Relaxed structures: In2GaAl3N6

One point defect at a time was put into In2GaAl3N6: Ga-on-Al antisite (site 3 of 3); F interstitial. The perfect cell has 36 atoms. Its lattice was held, and the atoms relaxed.

In2GaAl3N6 (Cm), relaxed in PBE (VASP):
{"group": "Cm", "cell": {"a": 12.145, "b": 3.272, "c": 7.776, "beta": 104.67}, "sites": [["Al", "2a", 0.0543, 0, 0.6205], ["Al", "2a", 0.1106, 0, 0.2196], ["Al", "2a", 0.4486, 0, 0.8875], ["Ga", "2a", 0.2165, 0.5, 0.9434], ["In", "2a", 0.2736, 0.5, 0.5628], ["In", "2a", 0.3951, 0, 0.2706], ["N", "2a", 0.0068, 0, 0.3672], ["N", "2a", 0.0904, 0.5, 0.0755], ["N", "2a", 0.1354, 0.5, 0.6914], ["N", "2a", 0.2529, 0, 0.3826], ["N", "2a", 0.3155, 0, 0.9865], ["N", "2a", 0.4402, 0.5, 0.7524]]}

A neutral Ga-on-Al antisite (site 3 of 3) in In2GaAl3N6 (Cm), 36-atom cell, relaxed in PBE (VASP):
36
Lattice="-1.964 0 7.524 -6.0725 -4.908 0.004 6.0725 -4.908 -0.004" pbc="T T T"
N 0.943 -8.182 0.569
N 0.943 -4.906 0.569
N 0.996 -1.636 0.598
Al 0.912 -6.544 1.652
Al -5.155 -4.905 1.659
Al 0.918 -3.275 1.655
In -1.804 -8.181 2.036
In -1.804 -4.907 2.036
In -1.811 -1.636 2.053
N -0.64 -6.544 2.763
N -6.708 -4.908 2.762
N -0.635 -3.272 2.758
N 2.313 -6.544 2.882
N -3.749 -4.908 2.88
N 2.324 -3.272 2.876
In -3.85 -6.544 4.234
In 2.213 -4.905 4.229
In -3.86 -3.275 4.232
Al -0.559 -6.544 4.669
Al -6.623 -4.906 4.664
Al -0.551 -3.274 4.66
N 0.289 -8.179 5.2
N 0.289 -4.909 5.2
N 0.29 -1.636 5.199
N 3.873 -4.867 5.625
N -2.199 -3.313 5.629
N -2.202 -6.544 5.662
Al -2.37 -8.173 6.679
Al -2.37 -4.915 6.679
Ga -2.374 -1.636 6.683
Ga -5.286 -6.544 7.098
Ga 0.764 -4.9 7.098
Ga -5.309 -3.28 7.102
N -4.176 -4.905 7.423
N 1.897 -3.275 7.419
N 1.839 -6.544 7.455

A neutral F interstitial in In2GaAl3N6 (Cm), 36-atom cell, relaxed in PBE (VASP):
37
Lattice="-1.964 0 7.524 -6.0725 -4.908 0.004 6.0725 -4.908 -0.004" pbc="T T T"
N 0.959 -8.166 0.564
N 0.959 -4.922 0.564
N 0.959 -1.636 0.561
Al 0.883 -6.544 1.627
Al -5.137 -4.897 1.622
Al 0.936 -3.283 1.618
In -1.816 -8.19 2.043
In -1.816 -4.898 2.043
In -1.823 -1.636 1.97
N -6.676 -4.882 2.702
N -0.603 -3.298 2.698
N -0.666 -6.544 2.765
N 2.262 -6.544 2.83
N -3.75 -4.902 2.887
N 2.323 -3.278 2.883
F -1.724 -1.636 4.194
In -3.818 -6.544 4.254
In 2.213 -4.92 4.256
In -3.859 -3.26 4.26
Al -0.563 -6.544 4.683
Al -6.697 -5 4.661
Al -0.625 -3.18 4.657
N 0.258 -8.212 5.173
N 0.258 -4.876 5.173
N 0.402 -1.636 5.258
N -2.195 -6.544 5.689
N 3.829 -4.832 5.753
N -2.243 -3.348 5.757
Al -2.385 -8.152 6.72
Al -2.385 -4.936 6.72
Al -2.383 -1.636 6.677
Ga -5.28 -6.544 7.128
Ga 0.757 -4.896 7.065
Ga -5.315 -3.284 7.069
N 1.862 -6.544 7.37
N -4.193 -4.91 7.459
N 1.879 -3.27 7.455
